Relaxed structures from a DFT study of Be on Sn's site in SnO2 (P42/mnm)

They can include metastable forms and reference structures, such as a clean host or a free molecule. Learned potentials proposed many of the starting structures, and made any amorphous part.

A periodic cell (BeO96Sn47, charge -2), relaxed in r2SCAN:
144
Lattice="-9.5187 -9.5187 0 9.5187 -9.5187 0 0 -9.5187 9.6027" pbc="T T T"
Be -0.07 -18.371 0.003
O 1.365 -17.555 0
O -1.49 -15.656 0
Sn -4.766 -14.261 0
Sn 0 -14.258 0
O -3.297 -12.808 0
O 1.448 -12.801 0
O -6.14 -11.019 0
O -1.45 -10.965 0
O 3.292 -10.96 0
O 8.031 -10.96 0
Sn -4.762 -9.52 0
Sn 0.005 -9.516 0
Sn 4.765 -9.515 0
O -3.292 -8.072 0
O 1.456 -8.064 0
O 6.169 -8.022 0
O -6.224 -6.229 0
O -1.442 -6.225 0
O 3.303 -6.212 0
Sn -4.771 -4.774 0
Sn 0.005 -4.745 0
O 1.502 -3.359 0
O -3.338 -3.341 0
O -0.851 -18.053 1.447
Sn 7.171 -11.863 1.548
Sn -2.349 -16.67 1.582
Sn 2.338 -16.688 1.582
O -3.828 -15.198 1.602
O 0.924 -15.175 1.601
O 3.816 -13.361 1.601
O -5.69 -13.338 1.606
O -0.916 -13.324 1.606
Sn -7.175 -11.851 1.59
Sn -2.378 -11.886 1.609
Sn 2.38 -11.889 1.605
O -8.537 -10.424 1.597
O -3.81 -10.42 1.605
O 0.922 -10.434 1.618
O 5.653 -10.443 1.605
O -5.682 -8.591 1.599
O -0.915 -8.599 1.62
O 3.819 -8.591 1.601
Sn -2.37 -7.143 1.604
Sn 2.379 -7.134 1.605
O -3.839 -5.706 1.601
O 0.916 -5.704 1.6
O -0.928 -3.858 1.607
Sn 0.013 -19.048 3.062
O -1.473 -20.471 3.182
O -3.293 -17.584 3.182
O 1.444 -17.557 3.205
O -6.213 -15.729 3.208
O -1.457 -15.716 3.192
O 3.304 -15.734 3.179
Sn -4.76 -14.265 3.195
Sn 0 -14.266 3.202
Sn 4.768 -14.278 3.194
O -8.04 -12.854 3.207
O -3.297 -12.811 3.215
O 1.453 -12.811 3.207
O 6.223 -12.815 3.169
O -6.165 -10.997 3.213
O -1.455 -10.966 3.219
O 3.299 -10.966 3.208
Sn -4.759 -9.515 3.202
Sn 4.758 -9.512 3.196
O -3.293 -8.068 3.211
O 1.458 -8.056 3.215
O -1.445 -6.225 3.212
Sn 0.006 -4.758 3.198
Sn 0.005 -9.515 3.253
O -0.914 -18.119 4.734
O 0.924 -19.956 4.762
O -3.83 -19.949 4.794
O -5.676 -18.1 4.799
O 3.842 -18.101 4.804
Sn -2.366 -16.666 4.786
Sn -7.135 -16.645 4.816
Sn 2.384 -16.646 4.786
O -8.596 -15.196 4.805
O -3.829 -15.204 4.799
O 0.922 -15.197 4.798
O 5.689 -15.204 4.804
O -5.679 -13.354 4.813
O 3.84 -13.354 4.79
O -0.927 -13.348 4.807
O 8.592 -13.348 4.795
Sn -7.143 -11.889 4.787
Sn -2.379 -11.888 4.83
Sn 2.376 -11.889 4.816
Sn 7.139 -11.889 4.773
O -3.83 -10.43 4.809
O 0.925 -10.438 4.841
Sn -2.366 -7.147 4.817
O -0.913 -8.6 4.869
Sn 0.005 -19.034 6.35
Sn 0 -23.784 6.4
O 1.452 -22.329 6.395
O -1.456 -20.485 6.384
O 3.299 -20.485 6.394
Sn -4.759 -19.034 6.401
Sn 4.758 -19.031 6.406
O -3.293 -17.587 6.391
O 1.457 -17.575 6.388
O 6.225 -17.584 6.421
O -6.214 -15.734 6.423
O -1.446 -15.744 6.391
O 3.306 -15.729 6.394
O 8.062 -15.716 6.41
Sn -4.751 -14.278 6.409
Sn 0.006 -14.277 6.405
Sn 4.759 -14.265 6.407
O 1.479 -12.855 6.396
O -3.296 -12.815 6.434
O 6.221 -12.812 6.388
O -1.473 -10.953 6.421
O 3.355 -10.998 6.389
O 1.444 -8.038 6.397
Sn 0.014 -9.529 6.541
O 0.924 -24.694 8.002
O 3.816 -22.88 8.002
O -0.916 -22.842 7.997
Sn -2.378 -21.404 7.994
Sn 2.38 -21.407 7.997
O 0.921 -19.953 7.984
O 5.653 -19.961 7.998
O -3.81 -19.938 7.998
O -5.682 -18.11 8.004
O -0.915 -18.118 7.983
O 3.819 -18.11 8.002
Sn -7.181 -16.688 8.021
Sn -2.37 -16.661 7.999
Sn 2.379 -16.652 7.998
Sn 7.17 -16.671 8.02
O -3.839 -15.224 8.001
O 0.916 -15.223 8.003
O 5.691 -15.198 8
O -0.928 -13.377 7.995
O 3.829 -13.338 7.997
Sn 2.345 -11.852 8.012
O 0.983 -10.424 8.005
Sn -2.347 -11.863 8.055
O 8.668 -18.052 8.156

A periodic cell (BeO96Sn47), relaxed in r2SCAN:
144
Lattice="-9.5187 -9.5187 0 9.5187 -9.5187 0 0 -9.5187 9.6027" pbc="T T T"
O -1.491 -15.711 0.016
Sn -0.014 -14.299 0.006
Sn 4.755 -14.286 0.008
O -1.447 -10.99 0
O 8.107 -10.863 0.033
Sn -4.74 -9.531 0.004
Sn -0.006 -9.523 0.01
Sn 4.731 -9.519 0
Be 8.887 -9.384 0.042
O -3.311 -8.061 0.008
O 1.439 -8.063 0.001
O -6.331 -6.365 0.021
O -1.462 -6.207 0.003
O 1.464 -3.288 0.024
O -8.317 -9.008 0.612
O -1.096 -18.209 1.533
Sn -2.417 -16.675 1.602
O 0.888 -15.31 1.573
O -3.838 -15.193 1.603
O -5.671 -13.357 1.59
O -0.907 -13.368 1.615
O 3.805 -13.399 1.586
Sn -7.075 -11.874 1.56
Sn -2.367 -11.91 1.608
Sn 2.362 -11.913 1.6
Sn 7.148 -11.856 1.566
O 0.914 -10.454 1.613
O -3.808 -10.441 1.607
O 5.66 -10.437 1.601
O -8.363 -10.123 1.596
O -5.678 -8.626 1.616
O -0.925 -8.607 1.621
O 3.799 -8.605 1.601
Sn -2.364 -7.143 1.609
Sn 2.37 -7.13 1.587
O -3.86 -5.715 1.588
O 0.919 -5.672 1.6
O -0.945 -3.829 1.585
Sn 2.311 -16.796 1.655
O -8.116 -12.724 3.138
O -1.421 -20.521 3.185
Sn -0.109 -18.956 3.165
O -3.363 -17.558 3.222
O -1.46 -15.764 3.203
O 3.29 -15.776 3.188
O -6.213 -15.723 3.181
Sn -4.76 -14.26 3.194
Sn 0 -14.32 3.206
Sn 4.754 -14.303 3.199
O 1.454 -12.863 3.191
O -3.298 -12.814 3.211
O 6.212 -12.823 3.169
O -6.178 -10.99 3.195
O -1.454 -10.976 3.214
O 3.3 -11.001 3.194
Sn -4.732 -9.53 3.216
Sn 0.002 -9.528 3.245
Sn 4.733 -9.523 3.197
O -3.289 -8.069 3.212
O 1.441 -8.058 3.182
O -1.453 -6.21 3.208
Sn -0.013 -4.731 3.183
O 1.369 -17.547 3.287
Sn 2.35 -21.385 4.78
O -3.817 -19.952 4.78
O 0.895 -19.93 4.759
O -0.99 -18.116 4.819
O 3.829 -18.127 4.805
Sn 2.386 -16.652 4.827
Sn -2.416 -16.644 4.812
O -8.579 -15.171 4.776
O -3.827 -15.159 4.801
O 0.913 -15.217 4.814
O 5.69 -15.216 4.803
O -0.931 -13.365 4.8
O 3.831 -13.377 4.784
O 8.588 -13.36 4.798
O -5.699 -13.325 4.787
Sn -2.366 -11.895 4.822
Sn 2.365 -11.911 4.8
Sn 7.129 -11.912 4.785
O -3.831 -10.45 4.818
O 0.939 -10.434 4.826
O 3.81 -8.605 4.805
Sn -2.362 -7.152 4.818
Sn 2.368 -7.136 4.751
O -0.892 -8.594 4.866
O -6.173 -15.687 6.309
Sn -0.002 -23.813 6.393
O 1.444 -22.348 6.388
O -1.455 -20.507 6.391
O 3.294 -20.505 6.4
Sn -4.76 -19.063 6.389
Sn -0.01 -19.041 6.391
Sn 4.756 -19.043 6.412
O -3.346 -17.566 6.416
O 1.438 -17.582 6.41
O 6.223 -17.596 6.415
O 8.086 -15.756 6.42
O -1.484 -15.72 6.414
O 3.308 -15.74 6.415
Sn -0.008 -14.276 6.406
Sn 4.756 -14.276 6.403
Sn -4.733 -14.214 6.392
O 1.489 -12.887 6.377
O -3.284 -12.792 6.447
O 6.215 -12.824 6.397
O 3.368 -11.028 6.371
O -1.467 -10.94 6.407
O 1.46 -8.004 6.403
Sn 0.029 -9.519 6.531
Sn -7.029 -16.577 7.873
O 0.962 -10.49 7.949
O 0.927 -24.784 8.021
O -0.906 -22.887 7.997
O 3.781 -22.928 8.017
Sn -2.373 -21.426 7.996
Sn 2.359 -21.422 7.999
O 0.909 -19.97 8.001
O 5.676 -19.955 8.016
O -3.81 -19.94 7.996
O -5.729 -18.135 8.01
O -0.939 -18.123 8.004
O 3.799 -18.131 7.998
Sn -2.384 -16.659 8.011
Sn 2.365 -16.659 8.006
Sn 7.163 -16.697 8.024
O -3.899 -15.236 8.011
O 0.911 -15.205 8.009
O 5.702 -15.208 7.989
O 3.825 -13.356 8.002
O -0.916 -13.335 8.007
Sn 2.35 -11.875 7.981
Sn -2.312 -11.821 8.046
O 8.628 -18.129 8.194
O 1.444 -22.368 9.6
O -3.288 -22.347 9.601
O -6.136 -20.532 9.577
O 3.289 -20.514 9.601
O 6.135 -17.546 9.6
O 3.301 -15.735 9.597
Sn 0.003 -14.258 9.601
Sn 4.77 -14.287 9.585
O -3.303 -12.812 9.587

A periodic cell (BeO96Sn47, charge +2), relaxed in r2SCAN:
144
Lattice="-9.5187 -9.5187 0 9.5187 -9.5187 0 0 -9.5187 9.6027" pbc="T T T"
O -1.417 -15.779 0.014
O 3.201 -15.838 0.018
Sn -0.005 -14.284 0.011
Sn 4.772 -14.267 0.021
O 1.463 -12.863 0.02
O -3.304 -12.823 0.01
O 6.216 -12.821 0.015
O -1.463 -10.984 0.019
O 3.312 -11.007 0.019
O -6.251 -10.945 0.014
Sn -4.764 -9.525 0.011
Sn -0.007 -9.527 0.046
Sn 4.754 -9.533 0.011
O -3.345 -8.056 0.02
O 1.448 -8.071 0.023
O 6.231 -8.081 0.033
O -1.487 -6.21 0.02
O 3.31 -6.212 0.019
Sn -0.014 -4.766 0.011
O 1.432 -3.282 0.034
O 0.358 -18.657 0.793
O -0.798 -18.22 1.616
Sn -2.421 -16.599 1.585
O 0.912 -15.293 1.597
O -3.839 -15.179 1.601
O -5.66 -13.363 1.601
O -0.926 -13.392 1.618
O 3.796 -13.416 1.617
Sn -7.078 -11.945 1.584
Sn -2.385 -11.904 1.611
Sn 2.375 -11.911 1.618
Sn 7.193 -11.846 1.575
O 0.917 -10.463 1.626
O -3.872 -10.444 1.618
O 5.703 -10.446 1.601
O -8.653 -10.256 1.616
O -5.776 -8.608 1.598
O -0.944 -8.603 1.626
O 3.846 -8.598 1.615
Sn -2.391 -7.146 1.618
Sn 2.38 -7.141 1.6
O -3.895 -5.724 1.617
O 0.924 -5.673 1.614
O -0.928 -3.821 1.601
Sn 2.482 -16.555 1.772
O -1.421 -20.471 3.227
O -3.21 -17.644 3.173
O -1.42 -15.798 3.191
O -6.206 -15.728 3.185
Sn -4.753 -14.275 3.205
Sn -0.004 -14.295 3.224
Sn 4.808 -14.23 3.238
O 1.46 -12.858 3.212
O -3.305 -12.823 3.206
O 6.248 -12.79 3.182
O -8.125 -12.731 3.172
O -1.461 -10.981 3.203
O 3.314 -10.999 3.21
O -6.28 -10.941 3.188
Sn -4.777 -9.523 3.223
Sn -0.008 -9.528 3.218
Sn 4.769 -9.54 3.201
O -3.339 -8.06 3.213
O 1.448 -8.071 3.185
O -1.479 -6.207 3.21
Sn -0.02 -4.752 3.201
O 1.46 -17.561 3.254
O 3.347 -15.692 3.329
Sn 0.009 -19.029 3.386
Sn 2.374 -7.147 4.749
O -0.924 -22.872 4.812
Sn -2.378 -21.419 4.814
Sn 2.378 -21.433 4.82
O -3.829 -19.962 4.811
O -5.665 -18.103 4.79
O 3.811 -18.128 4.825
Sn -2.394 -16.66 4.82
Sn 7.131 -16.664 4.816
O -8.581 -15.186 4.789
O -3.822 -15.2 4.79
O 0.913 -15.22 4.827
O 5.71 -15.178 4.832
O -0.948 -13.383 4.807
O -5.681 -13.343 4.789
O 3.859 -13.329 4.832
Sn -2.375 -11.894 4.805
Sn 2.375 -11.908 4.816
O -3.864 -10.466 4.806
O 0.933 -10.438 4.809
O -0.919 -8.589 4.809
O 0.944 -19.963 4.899
O -0.928 -18.098 4.9
Sn 2.38 -16.656 4.89
O -6.174 -15.695 6.305
Sn -0.011 -23.818 6.404
O 1.46 -22.378 6.421
O -1.454 -20.495 6.425
O 3.305 -20.522 6.423
Sn -4.777 -19.051 6.404
Sn 4.753 -19.052 6.419
O -3.34 -17.578 6.421
O 6.211 -17.6 6.408
O 8.092 -15.778 6.424
O -1.482 -15.735 6.424
Sn -4.732 -14.251 6.395
Sn -0.014 -14.283 6.42
Sn 4.767 -14.272 6.435
O -3.305 -12.823 6.408
O 1.437 -12.824 6.41
O 6.221 -12.817 6.421
O -1.458 -10.981 6.395
O 3.264 -10.948 6.423
Sn 0.012 -9.509 6.411
O 1.481 -8.038 6.396
Sn -0.006 -19.045 6.498
O 1.445 -17.59 6.459
O 3.311 -15.729 6.451
Sn -7.035 -16.556 7.868
O 0.919 -24.8 8.034
O -0.913 -22.895 8.012
O 3.796 -22.937 8.021
Sn -2.381 -21.42 8.016
Sn 2.376 -21.435 8.023
O -3.854 -19.951 8.012
O 5.674 -19.972 8.014
O -5.763 -18.122 8.034
O 3.832 -18.121 8.023
Sn -2.396 -16.663 8.023
Sn 2.381 -16.657 8.041
Sn 7.175 -16.732 8.013
O -3.898 -15.241 8.021
O 0.919 -15.204 8.023
O 5.715 -15.221 8.017
O -0.936 -13.367 8.014
O 3.816 -13.326 8.018
Sn -2.384 -11.904 8.003
Sn 2.308 -11.862 8.014
O 0.92 -19.985 8.059
O 8.604 -18.208 8.055
O -0.947 -18.12 8.06
O 0.838 -10.427 8.056
Be -0.391 -9.908 9.001
O -1.426 -10.955 9.546
Sn 4.762 -14.279 9.581

A periodic cell (BeO96Sn47, charge -1, atomic moments summing to 0.8 μB), relaxed in r2SCAN:
144
Lattice="-9.5187 -9.5187 0 9.5187 -9.5187 0 0 -9.5187 9.6027" pbc="T T T"
Be -0.072 -18.344 0.002
O 1.367 -17.564 0
O -1.49 -15.667 0
O 3.294 -15.741 0
Sn -0.008 -14.256 0
Sn 4.747 -14.285 0
O -3.304 -12.812 0
O 1.449 -12.806 0
O -6.171 -11.008 0
O -1.457 -10.965 0
O 3.298 -10.962 0
Sn -4.767 -9.524 0
Sn -0.002 -9.516 0
Sn 4.754 -9.503 -0.001
O -3.304 -8.069 0
O 1.454 -8.066 0
O 6.174 -8.026 0
O -1.453 -6.222 0
O 3.3 -6.22 0
Sn 0.008 -4.769 0
Sn 4.757 -4.756 0
O 1.483 -3.354 0
O -3.315 -3.319 0
O -0.859 -18.061 1.446
Sn -2.355 -16.668 1.588
Sn 2.342 -16.677 1.581
O -3.833 -15.202 1.605
O 0.919 -15.179 1.599
O 3.825 -13.351 1.6
O -5.691 -13.348 1.603
O -0.922 -13.327 1.606
Sn -7.169 -11.875 1.592
Sn -2.382 -11.886 1.606
Sn 2.376 -11.888 1.603
Sn 7.158 -11.888 1.581
O -8.58 -10.447 1.573
O -3.825 -10.427 1.605
O 0.92 -10.435 1.614
O 5.679 -10.441 1.589
O -5.691 -8.594 1.597
O -0.922 -8.596 1.617
O 3.823 -8.597 1.607
Sn -2.38 -7.144 1.603
Sn 2.375 -7.142 1.606
O -3.838 -5.691 1.601
O 0.915 -5.703 1.606
O -0.922 -3.847 1.598
Sn -0.004 -19.036 3.076
O -1.476 -20.474 3.184
O -3.291 -17.592 3.187
O 1.447 -17.572 3.195
O -6.217 -15.733 3.205
O -1.456 -15.722 3.197
O 3.298 -15.735 3.185
Sn -4.763 -14.272 3.198
Sn -0.005 -14.266 3.201
Sn 4.755 -14.279 3.201
O -8.053 -12.849 3.208
O -3.305 -12.816 3.207
O 1.449 -12.812 3.203
O 6.215 -12.822 3.186
O -6.193 -10.984 3.205
O -1.459 -10.966 3.215
O 3.304 -10.967 3.204
Sn -4.764 -9.515 3.201
Sn -0.001 -9.517 3.244
Sn 4.761 -9.517 3.199
O -3.303 -8.066 3.208
O 1.452 -8.061 3.214
O -1.453 -6.219 3.205
Sn 0.003 -4.763 3.203
O -0.921 -18.116 4.743
Sn 2.368 -21.405 4.793
O 0.915 -19.955 4.76
O -5.68 -18.105 4.8
O 3.838 -18.104 4.803
Sn -7.14 -16.653 4.813
Sn -2.373 -16.663 4.791
Sn 2.378 -16.653 4.79
O -8.598 -15.201 4.809
O -3.835 -15.207 4.799
O 0.921 -15.2 4.794
O 5.683 -15.206 4.803
O -5.688 -13.35 4.806
O -0.93 -13.349 4.808
O 3.831 -13.349 4.797
O 8.588 -13.349 4.795
Sn -2.383 -11.892 4.815
Sn 2.368 -11.887 4.809
Sn 7.136 -11.893 4.787
O -3.836 -10.438 4.805
O 0.915 -10.436 4.843
O 5.681 -10.44 4.798
Sn -2.373 -7.144 4.812
O -0.921 -8.597 4.858
Sn -0.005 -23.785 6.401
O 1.449 -22.331 6.399
O -1.46 -20.485 6.388
O 3.303 -20.486 6.399
Sn -4.764 -19.033 6.402
Sn -0.001 -19.035 6.358
Sn 4.761 -19.035 6.403
O -3.302 -17.585 6.394
O 1.451 -17.579 6.389
O 6.227 -17.592 6.416
O -6.221 -15.736 6.418
O -1.453 -15.738 6.397
O 3.301 -15.733 6.397
O 8.062 -15.722 6.405
Sn -4.764 -14.279 6.402
Sn 0.003 -14.282 6.4
Sn 4.756 -14.273 6.405
O -3.304 -12.822 6.415
O 1.467 -12.848 6.396
O 6.214 -12.816 6.395
O -1.476 -10.956 6.418
O 3.323 -10.981 6.398
O 1.447 -8.055 6.409
Sn -0.007 -9.517 6.526
O 0.919 -24.698 8.004
O 3.825 -22.871 8.002
O -0.922 -22.846 7.996
Sn -2.382 -21.405 7.996
Sn 2.376 -21.407 7.998
O 0.92 -19.954 7.988
O 5.677 -19.959 8.012
O -3.825 -19.946 7.998
O -5.691 -18.112 8.007
O -0.923 -18.115 7.986
O 3.823 -18.115 7.996
Sn -7.176 -16.676 8.022
Sn -2.379 -16.663 7.999
Sn 2.375 -16.66 7.996
Sn 7.163 -16.668 8.015
O -3.839 -15.21 8.002
O 0.915 -15.221 7.997
O 5.686 -15.202 7.998
O -0.922 -13.365 8.005
O 3.828 -13.348 7.999
Sn -2.363 -11.887 8.021
Sn 2.351 -11.878 8.012
O 0.94 -10.447 8.029
O 8.661 -18.06 8.157
O 8.069 -20.453 9.601

A periodic cell (BeO96Sn47, charge +1, atomic moments summing to 0.9 μB), relaxed in r2SCAN:
144
Lattice="-9.5187 -9.5187 0 9.5187 -9.5187 0 0 -9.5187 9.6027" pbc="T T T"
O -1.475 -15.717 0.012
Sn -0.018 -14.287 0.001
O 1.451 -12.855 0
O -3.286 -12.833 0.002
O -1.457 -10.986 0.003
O 3.295 -11.001 0.001
O 8.041 -10.872 0.016
Sn -0.009 -9.523 0.011
Sn 4.738 -9.524 0.002
Be 8.786 -9.436 0.025
O -3.332 -8.058 0.008
O 1.441 -8.067 0.003
O 6.172 -8.053 0
O -6.302 -6.32 0.001
O -1.476 -6.209 0.005
O 3.312 -6.223 0.001
Sn -0.001 -4.755 0.001
Sn -4.739 -4.742 0.002
O 1.488 -3.329 0.013
O -8.556 -9.563 0.349
O -1.011 -18.171 1.505
O -8.513 -10.377 1.514
Sn -2.394 -16.679 1.602
O 0.916 -15.286 1.577
O -3.817 -15.212 1.612
O -5.638 -13.39 1.593
O -0.907 -13.368 1.614
O 3.797 -13.413 1.596
Sn -7.052 -11.957 1.573
Sn -2.374 -11.905 1.607
Sn 2.363 -11.911 1.602
Sn 7.157 -11.855 1.576
O 0.911 -10.458 1.613
O -3.834 -10.433 1.608
O 5.661 -10.445 1.604
O -5.749 -8.613 1.585
O -0.934 -8.611 1.62
O 3.81 -8.607 1.603
Sn -2.376 -7.149 1.607
Sn 2.374 -7.138 1.59
O -3.885 -5.723 1.599
O 0.916 -5.684 1.602
O -0.932 -3.823 1.587
Sn 2.471 -16.58 1.727
O -1.426 -20.491 3.188
Sn -0.091 -18.952 3.155
O -3.328 -17.579 3.219
O 1.442 -17.572 3.183
O -1.443 -15.767 3.203
O -6.21 -15.734 3.186
Sn -4.743 -14.285 3.205
Sn -0.012 -14.3 3.214
Sn 4.797 -14.249 3.219
O 1.457 -12.861 3.201
O -8.09 -12.775 3.158
O -3.295 -12.82 3.208
O 6.236 -12.805 3.177
O -6.215 -10.977 3.179
O -1.456 -10.977 3.21
O 3.299 -10.999 3.199
Sn -4.758 -9.531 3.21
Sn 0.001 -9.534 3.238
Sn 4.742 -9.525 3.2
O -3.322 -8.064 3.205
O 1.441 -8.068 3.183
O -1.466 -6.214 3.203
Sn -0.014 -4.747 3.187
O 3.338 -15.715 3.29
O 0.906 -19.921 4.74
Sn 2.353 -21.398 4.783
O -3.822 -19.957 4.789
O -0.946 -18.095 4.807
O 3.815 -18.129 4.801
Sn -2.404 -16.651 4.813
Sn 2.366 -16.675 4.85
O -3.818 -15.173 4.808
O 0.907 -15.233 4.808
O 5.713 -15.199 4.807
O -0.928 -13.36 4.811
O 8.593 -13.355 4.795
O -5.684 -13.326 4.784
O 3.854 -13.35 4.804
Sn -2.371 -11.89 4.815
Sn 2.369 -11.905 4.807
Sn 7.144 -11.896 4.794
O -3.844 -10.451 4.808
O 0.932 -10.431 4.844
O -0.904 -8.594 4.85
O 3.812 -8.608 4.806
Sn -2.371 -7.156 4.812
Sn 2.364 -7.148 4.752
O 0.929 -5.674 4.783
O -6.175 -15.689 6.302
Sn -0.006 -23.813 6.391
O 1.446 -22.354 6.39
O -1.452 -20.499 6.396
O 3.285 -20.502 6.397
Sn -4.764 -19.059 6.392
Sn -0.007 -19.048 6.394
Sn 4.754 -19.047 6.409
O -3.342 -17.574 6.414
O 1.438 -17.594 6.422
O 6.224 -17.602 6.41
O 8.095 -15.77 6.416
O -1.479 -15.726 6.415
O 3.308 -15.744 6.417
Sn -0.008 -14.28 6.411
Sn 4.773 -14.289 6.404
Sn -4.732 -14.218 6.389
O 1.487 -12.876 6.392
O -3.285 -12.798 6.433
O 6.225 -12.823 6.4
O 3.348 -11.015 6.394
O -1.463 -10.943 6.409
O 1.458 -8.026 6.414
Sn -0.001 -9.501 6.512
Sn -7.03 -16.561 7.863
O 0.951 -10.552 7.94
O 0.928 -24.787 8.026
O -0.905 -22.884 7.992
O 3.787 -22.924 8.012
Sn -2.375 -21.424 8
Sn 2.36 -21.422 8
O 0.907 -19.974 8.003
O 5.663 -19.969 8.009
O -3.824 -19.943 7.997
O -5.755 -18.133 8.021
O -0.941 -18.126 8.004
O 3.808 -18.131 8
Sn -2.387 -16.665 8.01
Sn 2.375 -16.659 8.015
Sn 7.17 -16.702 8.018
O -3.897 -15.237 8.007
O 0.911 -15.214 8.008
O 5.717 -15.224 7.988
O 3.859 -13.379 8.01
O -0.919 -13.339 8.013
Sn 2.403 -11.93 7.998
Sn -2.336 -11.844 8.03
O 8.624 -18.153 8.185
O -6.145 -20.546 9.596
Sn -4.752 -19.053 9.601
Sn 4.801 -14.318 9.591
O -3.295 -12.817 9.598

A periodic cell (BeO48Sn23, charge +2), relaxed in HSE06:
72
Lattice="9.5187 0 0 0 9.5187 0 0 0 9.6027" pbc="T T T"
O 6.223 1.472 0.016
O 3.22 3.218 0.002
O 1.467 6.23 0.017
O 0.343 0.367 0.808
O 8.755 0.821 1.604
O 3.788 0.941 1.577
Sn 7.098 2.467 1.568
O 0.943 3.793 1.577
O 5.642 3.853 1.577
O 3.851 5.637 1.577
O 8.616 5.682 1.581
Sn 2.468 7.095 1.566
Sn 7.208 7.209 1.552
O 5.685 8.62 1.581
O 0.852 8.806 1.603
Sn 2.507 2.508 1.738
O 1.434 6.297 3.149
Sn 4.775 0.005 3.186
O 6.293 1.437 3.15
O 1.486 1.5 3.2
O 8.092 3.275 3.159
Sn 0.003 4.777 3.186
Sn 4.837 4.836 3.208
O 6.27 6.273 3.151
O 3.274 8.092 3.157
O 8.106 8.097 3.196
O 3.377 3.375 3.276
Sn 0.019 0.021 3.364
O 3.854 0.941 4.777
Sn 2.392 2.394 4.799
Sn 7.14 2.402 4.798
O 0.944 3.86 4.778
O 5.745 3.895 4.785
O 3.893 5.744 4.783
O 8.598 5.677 4.78
Sn 2.401 7.141 4.798
Sn 7.167 7.167 4.782
O 5.678 8.601 4.779
O 8.624 0.971 4.863
O 0.974 8.629 4.862
O 3.372 3.37 6.312
Sn 4.759 0.001 6.384
O 1.5 1.505 6.423
O 6.205 1.472 6.389
O 8.085 3.281 6.41
Sn 0 4.759 6.385
Sn 4.816 4.817 6.392
O 1.47 6.208 6.389
O 6.244 6.247 6.39
O 3.284 8.084 6.409
O 8.077 8.075 6.376
Sn 0.029 0.029 6.461
Sn 2.515 2.515 7.866
O 3.785 0.941 8.017
Sn 7.184 2.322 7.997
O 0.943 3.788 8.018
O 5.673 3.813 8.002
O 3.811 5.671 8.003
O 8.621 5.666 7.987
Sn 2.321 7.186 7.996
Sn 7.154 7.155 7.976
O 5.669 8.625 7.987
O 8.595 0.834 8.057
O 0.838 8.6 8.057
Be 9.133 9.136 9.001
O 8.089 8.082 9.523
Sn 4.771 0.011 9.588
O 8.096 3.279 9.601
Sn 0.009 4.772 9.588
Sn 4.807 4.805 9.563
O 6.244 6.247 9.591
O 3.285 8.09 9.6

A periodic cell (BeO48Sn23, charge +1, net moment 1 μB), relaxed in HSE06:
72
Lattice="9.5187 0 0 0 9.5187 0 0 0 9.6027" pbc="T T T"
Be 8.757 0.104 0.035
O 6.177 1.49 0.003
O 8.05 3.343 0.007
O 1.505 6.188 0
O 8.026 8.187 0.012
O 0.928 9.384 0.41
O 8.522 0.883 1.534
O 0.971 8.632 1.512
O 3.763 0.935 1.575
Sn 7.146 2.379 1.6
O 0.93 3.789 1.572
O 5.667 3.818 1.592
O 3.874 5.602 1.573
O 8.625 5.711 1.585
Sn 2.492 7.07 1.56
Sn 7.176 7.207 1.578
O 5.666 8.634 1.6
Sn 2.499 2.512 1.712
O 1.45 1.489 3.142
O 1.463 6.244 3.143
Sn 4.758 0.013 3.195
Sn 9.417 0.117 3.216
O 6.193 1.492 3.216
O 8.075 3.3 3.196
Sn 4.842 4.807 3.213
Sn 9.509 4.779 3.186
O 6.267 6.265 3.171
O 3.307 8.066 3.156
O 8.093 8.096 3.192
O 3.359 3.351 3.274
O 3.807 0.92 4.789
Sn 2.355 2.373 4.788
Sn 7.136 2.404 4.821
O 0.916 3.835 4.772
O 5.747 3.905 4.806
O 3.885 5.745 4.766
O 8.61 5.704 4.79
Sn 2.362 7.181 4.771
Sn 7.166 7.179 4.8
O 5.699 8.625 4.781
O 0.92 8.674 4.755
O 8.608 0.977 4.866
O 3.361 3.365 6.295
O 1.508 6.161 6.35
O 1.461 1.521 6.422
O 6.2 1.479 6.411
O 8.079 3.308 6.424
Sn 0.004 4.771 6.388
Sn 4.808 4.844 6.381
O 6.261 6.269 6.421
O 3.351 8.035 6.36
O 8.064 8.112 6.392
Sn 4.762 9.517 6.386
Sn 0.024 0.013 6.509
Sn 2.508 2.511 7.854
O 0.99 8.532 7.896
O 3.766 0.928 8.004
Sn 7.181 2.353 8.016
O 0.935 3.79 8.016
O 5.669 3.815 7.983
O 3.831 5.644 8.01
O 8.643 5.717 7.994
Sn 2.381 7.147 7.968
Sn 7.199 7.217 8.012
O 5.678 8.635 7.992
O 8.611 0.892 8.175
Sn 4.756 0.01 9.59
O 3.223 3.214 9.587
Sn 0.003 4.782 9.591
Sn 4.853 4.778 9.573
O 6.266 6.245 9.59
O 3.367 8.018 9.588
